Relaxed structures: LuGa3

One point defect at a time was put into LuGa3: Ga-on-Lu antisite; Ga vacancy; Lu-on-Ga antisite. The perfect cell has 32 atoms. Its lattice was held, and the atoms relaxed.

A neutral Lu-on-Ga antisite in LuGa3 (Pm-3m), 32-atom cell, relaxed in r2SCAN (VASP):
{"group": "P4/mmm", "cell": {"a": 8.34, "c": 8.34}, "sites": [["Ga", "1b", 0, 0, 0.5], ["Ga", "1c", 0.5, 0.5, 0], ["Ga", "1d", 0.5, 0.5, 0.5], ["Ga", "2e", 0, 0.5, 0.5], ["Ga", "2f", 0, 0.5, 0], ["Ga", "8s", 0, 0.2545, 0.2473], ["Ga", "8t", 0.2463, 0.5, 0.2551], ["Lu", "1a", 0, 0, 0], ["Lu", "4j", 0.2621, 0.2621, 0], ["Lu", "4k", 0.2495, 0.2495, 0.5]]}

A neutral Lu-on-Ga antisite in LuGa3 (Pm-3m), 32-atom cell, relaxed in PBEsol (VASP):
{"group": "P4/mmm", "cell": {"a": 8.281, "c": 8.281}, "sites": [["Ga", "1b", 0, 0, 0.5], ["Ga", "1c", 0.5, 0.5, 0], ["Ga", "1d", 0.5, 0.5, 0.5], ["Ga", "2e", 0, 0.5, 0.5], ["Ga", "2f", 0, 0.5, 0], ["Ga", "8s", 0, 0.2544, 0.2476], ["Ga", "8t", 0.2469, 0.5, 0.255], ["Lu", "1a", 0, 0, 0], ["Lu", "4j", 0.2617, 0.2617, 0], ["Lu", "4k", 0.2495, 0.2495, 0.5]]}
